Relaxed structures: TiB2

In TiB2, one Ti atom in 8 was replaced by Li, Ru or Pt. All runs used one cell of 24 atoms, in which the atoms and the lattice relaxed.

TiB2 (P6/mmm), relaxed in HSEsol:
{"group": "P6/mmm", "cell": {"a": 3.004, "c": 3.174}, "sites": [["B", "2d", "1/3", "2/3", 0.5], ["Ti", "1a", 0, 0, 0]]}

Li substituting for Ti in TiB2 (P6/mmm), 1 in 8, relaxed in r2SCAN:
{"group": "P6/mmm", "cell": {"a": 6.04, "c": 6.474}, "sites": [["B", "4h", "1/3", "2/3", 0.2527], ["B", "12o", 0.1668, 0.3335, 0.2508], ["Li", "1a", 0, 0, 0], ["Ti", "1b", 0, 0, 0.5], ["Ti", "3f", 0, 0.5, 0], ["Ti", "3g", 0, 0.5, 0.5]]}

Li substituting for Ti in TiB2 (P6/mmm), 1 in 8, relaxed in PBEsol:
{"group": "P6/mmm", "cell": {"a": 6.026, "c": 6.393}, "sites": [["B", "4h", "1/3", "2/3", 0.252], ["B", "12o", 0.1668, 0.3336, 0.2509], ["Li", "1a", 0, 0, 0], ["Ti", "1b", 0, 0, 0.5], ["Ti", "3f", 0, 0.5, 0], ["Ti", "3g", 0, 0.5, 0.5]]}

Li substituting for Ti in TiB2 (P6/mmm), 1 in 8, relaxed in r2SCAN+SOC:
{"group": "P6/mmm", "cell": {"a": 6.04, "c": 6.474}, "sites": [["B", "4h", "1/3", "2/3", 0.2527], ["B", "12o", 0.1668, 0.3335, 0.2508], ["Li", "1a", 0, 0, 0], ["Ti", "1b", 0, 0, 0.5], ["Ti", "3f", 0, 0.5, 0], ["Ti", "3g", 0, 0.5, 0.5]]}

Li substituting for Ti in TiB2 (P6/mmm), 1 in 8, relaxed in HSEsol:
{"group": "P6/mmm", "cell": {"a": 6.0, "c": 6.376}, "sites": [["B", "4h", "1/3", "2/3", 0.253], ["B", "12o", 0.1669, 0.3337, 0.2509], ["Li", "1a", 0, 0, 0], ["Ti", "1b", 0, 0, 0.5], ["Ti", "3f", 0, 0.5, 0], ["Ti", "3g", 0, 0.5, 0.5]]}

Li substituting for Ti in TiB2 (P6/mmm), 1 in 8, relaxed in HSE06:
{"group": "P6/mmm", "cell": {"a": 6.02, "c": 6.427}, "sites": [["B", "4h", "1/3", "2/3", 0.2532], ["B", "12o", 0.1668, 0.3337, 0.2508], ["Li", "1a", 0, 0, 0], ["Ti", "1b", 0, 0, 0.5], ["Ti", "3f", 0, 0.5, 0], ["Ti", "3g", 0, 0.5, 0.5]]}

Ru substituting for Ti in TiB2 (P6/mmm), 1 in 8, relaxed in r2SCAN:
{"group": "P6/mmm", "cell": {"a": 6.056, "c": 6.416}, "sites": [["B", "4h", "1/3", "2/3", 0.2478], ["B", "12o", 0.1673, 0.3347, 0.2524], ["Ru", "1a", 0, 0, 0], ["Ti", "1b", 0, 0, 0.5], ["Ti", "3f", 0, 0.5, 0], ["Ti", "3g", 0, 0.5, 0.5]]}

Ru substituting for Ti in TiB2 (P6/mmm), 1 in 8, relaxed in PBEsol:
{"group": "P6/mmm", "cell": {"a": 6.042, "c": 6.342}, "sites": [["B", "4h", "1/3", "2/3", 0.2476], ["B", "12o", 0.1674, 0.3348, 0.2526], ["Ru", "1a", 0, 0, 0], ["Ti", "1b", 0, 0, 0.5], ["Ti", "3f", 0, 0.5, 0], ["Ti", "3g", 0, 0.5, 0.5]]}

Ru substituting for Ti in TiB2 (P6/mmm), 1 in 8, relaxed in r2SCAN+SOC:
{"group": "P6/mmm", "cell": {"a": 6.056, "c": 6.417}, "sites": [["B", "4h", "1/3", "2/3", 0.2478], ["B", "12o", 0.1673, 0.3347, 0.2524], ["Ru", "1a", 0, 0, 0], ["Ti", "1b", 0, 0, 0.5], ["Ti", "3f", 0, 0.5, 0], ["Ti", "3g", 0, 0.5, 0.5]]}

Ru substituting for Ti in TiB2 (P6/mmm), 1 in 8, relaxed in HSEsol:
{"group": "P6/mmm", "cell": {"a": 6.018, "c": 6.312}, "sites": [["B", "4h", "1/3", "2/3", 0.2479], ["B", "12o", 0.1674, 0.3347, 0.2523], ["Ru", "1a", 0, 0, 0], ["Ti", "1b", 0, 0, 0.5], ["Ti", "3f", 0, 0.5, 0], ["Ti", "3g", 0, 0.5, 0.5]]}

Ru substituting for Ti in TiB2 (P6/mmm), 1 in 8, relaxed in HSE06:
{"group": "P6/mmm", "cell": {"a": 6.039, "c": 6.364}, "sites": [["B", "4h", "1/3", "2/3", 0.2479], ["B", "12o", 0.1673, 0.3347, 0.2523], ["Ru", "1a", 0, 0, 0], ["Ti", "1b", 0, 0, 0.5], ["Ti", "3f", 0, 0.5, 0], ["Ti", "3g", 0, 0.5, 0.5]]}

Pt substituting for Ti in TiB2 (P6/mmm), 1 in 8, relaxed in r2SCAN:
{"group": "P6/mmm", "cell": {"a": 6.072, "c": 6.493}, "sites": [["B", "4h", "1/3", "2/3", 0.2502], ["B", "12o", 0.1688, 0.3375, 0.2578], ["Pt", "1a", 0, 0, 0], ["Ti", "1b", 0, 0, 0.5], ["Ti", "3f", 0, 0.5, 0], ["Ti", "3g", 0, 0.5, 0.5]]}

Pt substituting for Ti in TiB2 (P6/mmm), 1 in 8, relaxed in PBEsol:
{"group": "P6/mmm", "cell": {"a": 6.057, "c": 6.415}, "sites": [["B", "4h", "1/3", "2/3", 0.2497], ["B", "12o", 0.1688, 0.3376, 0.2579], ["Pt", "1a", 0, 0, 0], ["Ti", "1b", 0, 0, 0.5], ["Ti", "3f", 0, 0.5, 0], ["Ti", "3g", 0, 0.5, 0.5]]}

Pt substituting for Ti in TiB2 (P6/mmm), 1 in 8, relaxed in r2SCAN+SOC:
{"group": "P6/mmm", "cell": {"a": 6.07, "c": 6.493}, "sites": [["B", "4h", "1/3", "2/3", 0.2501], ["B", "12o", 0.1687, 0.3374, 0.2577], ["Pt", "1a", 0, 0, 0], ["Ti", "1b", 0, 0, 0.5], ["Ti", "3f", 0, 0.5, 0], ["Ti", "3g", 0, 0.5, 0.5]]}

Pt substituting for Ti in TiB2 (P6/mmm), 1 in 8, relaxed in HSEsol:
{"group": "P6/mmm", "cell": {"a": 6.037, "c": 6.382}, "sites": [["B", "4h", "1/3", "2/3", 0.2507], ["B", "12o", 0.169, 0.3381, 0.2581], ["Pt", "1a", 0, 0, 0], ["Ti", "1b", 0, 0, 0.5], ["Ti", "3f", 0, 0.5, 0], ["Ti", "3g", 0, 0.5, 0.5]]}

Pt substituting for Ti in TiB2 (P6/mmm), 1 in 8, relaxed in HSE06:
{"group": "P6/mmm", "cell": {"a": 6.058, "c": 6.436}, "sites": [["B", "4h", "1/3", "2/3", 0.2509], ["B", "12o", 0.169, 0.3381, 0.2581], ["Pt", "1a", 0, 0, 0], ["Ti", "1b", 0, 0, 0.5], ["Ti", "3f", 0, 0.5, 0], ["Ti", "3g", 0, 0.5, 0.5]]}
